TaSiC2 (Pm)

The starting structure is that of SiC (P3m1), with half of the Si replaced by Ta in one ordered arrangement.

We optimised the atoms and lattice with plane-wave LDA in GPAW, keeping the symmetry. For comparison we relaxed it with the machine-learned potential MACE-MPA-0.

Computing times, on virtual CPUs of a shared server
Method | k-points | One run
LDA (GPAW) | 5×10×2 | 2.3 min on 8 CPUs
MACE-MPA-0 | n/a | under 1 s on 1 CPU
One run is the wall time to compute the 20-atom cell from scratch, at fixed geometry with those k-points, plus any analysis of its bands, orbitals and charges, which differs between methods.

The density of states is a broadened average over interpolated bands, and can be 20% or more from the value at the Fermi level itself. The formation energy's elemental references include diamond-cubic C. The k-mesh alone can make changes of about 3% in the density of states, so its trend here is hardly resolved.

The crystal is monoclinic (Pm). Its primitive cell in POSCAR format:
TaSiC2
1.0
0 5.6551 0.0022
3.1822 0 0
0 0.2851 -13.1471
C Si Ta
10 5 5
Direct
0.9675 0 0.9458
0.1803 0.5 0.3446
0.3642 0 0.1431
0.9814 0 0.5656
0.3226 0 0.7665
0.5187 0.5 0.9424
0.6716 0 0.3325
0.8189 0.5 0.1388
0.5283 0.5 0.5677
0.8263 0.5 0.7559
0.9829 0 0.8031
0.4978 0.5 0.8009
0.827 0.5 0.9971
0.6805 0 0.1918
0.839 0.5 0.611
0.9975 0 0.4039
0.3206 0 0.9899
0.1701 0.5 0.191
0.3293 0 0.6036
0.5087 0.5 0.4049

Property | Method and value
Formation energy (eV/atom) | LDA gives 0.059, MACE-MPA-0 gives −0.005
Volume per atom (Å³) | LDA gives 11.83, MACE-MPA-0 gives 12.28
Bulk modulus (GPa) | MACE-MPA-0 gives 170
Density of states within 0.4 eV of E_F (states/eV per atom) | LDA gives 0.28

It has no band gap in LDA, and the states at the Fermi level are mainly Ta d.

At 0 K, MACE-MPA-0 finds no imaginary vibration in a supercell of 40 atoms. In LDA it is unstable against its elements.